Relaxed structures: MnCoFe6

Hydrostatic pressure was applied to MnCoFe6. The atoms and the lattice relaxed at each pressure.

MnCoFe6 (Pmm2), relaxed in PBEsol (GPAW):
{"group": "Pmm2", "cell": {"a": 3.863, "b": 4.883, "c": 4.233}, "sites": [["Co", "1b", 0, 0.5, 0.8343], ["Fe", "1a", 0, 0, 0.8296], ["Fe", "1d", 0.5, 0.5, 0.1641], ["Fe", "2g", 0, 0.2503, 0.3354], ["Fe", "2h", 0.5, 0.2515, 0.6675], ["Mn", "1c", 0.5, 0, 0.1663]]}

MnCoFe6 (Pmm2), at 4 GPa, relaxed in PBEsol (GPAW):
{"group": "Pmm2", "cell": {"a": 3.849, "b": 4.863, "c": 4.215}, "sites": [["Co", "1b", 0, 0.5, 0.8343], ["Fe", "1a", 0, 0, 0.8297], ["Fe", "1d", 0.5, 0.5, 0.1641], ["Fe", "2g", 0, 0.2503, 0.3353], ["Fe", "2h", 0.5, 0.2515, 0.6675], ["Mn", "1c", 0.5, 0, 0.1663]]}

MnCoFe6 (Pmm2), at 8 GPa, relaxed in PBEsol (GPAW):
{"group": "Pmm2", "cell": {"a": 3.834, "b": 4.844, "c": 4.198}, "sites": [["Co", "1b", 0, 0.5, 0.8343], ["Fe", "1a", 0, 0, 0.8298], ["Fe", "1d", 0.5, 0.5, 0.1641], ["Fe", "2g", 0, 0.2503, 0.3353], ["Fe", "2h", 0.5, 0.2515, 0.6675], ["Mn", "1c", 0.5, 0, 0.1663]]}

MnCoFe6 (Pmm2), at 12 GPa, relaxed in PBEsol (GPAW):
{"group": "Pmm2", "cell": {"a": 3.821, "b": 4.825, "c": 4.183}, "sites": [["Co", "1b", 0, 0.5, 0.8343], ["Fe", "1a", 0, 0, 0.8298], ["Fe", "1d", 0.5, 0.5, 0.1642], ["Fe", "2g", 0, 0.2503, 0.3352], ["Fe", "2h", 0.5, 0.2515, 0.6674], ["Mn", "1c", 0.5, 0, 0.1664]]}

MnCoFe6 (Pmm2), at 16 GPa, relaxed in PBEsol (GPAW):
{"group": "Pmm2", "cell": {"a": 3.808, "b": 4.808, "c": 4.168}, "sites": [["Co", "1b", 0, 0.5, 0.8343], ["Fe", "1a", 0, 0, 0.8299], ["Fe", "1d", 0.5, 0.5, 0.1642], ["Fe", "2g", 0, 0.2504, 0.3352], ["Fe", "2h", 0.5, 0.2514, 0.6674], ["Mn", "1c", 0.5, 0, 0.1664]]}
